Relaxed structures: Y2AgO4

In Y2AgO4, every Ag atom was replaced by Ni, Cu or Pd. Each began in the structure of Y2AgO4, and the atoms and the lattice relaxed within its symmetry.

Y2CuO4 (I4/mmm), held on the lattice of Y2AgO4, relaxed in PBEsol (VASP):
{"group": "I4/mmm", "cell": {"a": 3.996, "c": 11.417}, "sites": [["Cu", "2b", 0, 0, 0.5], ["O", "4c", 0, 0.5, 0], ["O", "4d", 0, 0.5, 0.25], ["Y", "4e", 0, 0, 0.1542]]}
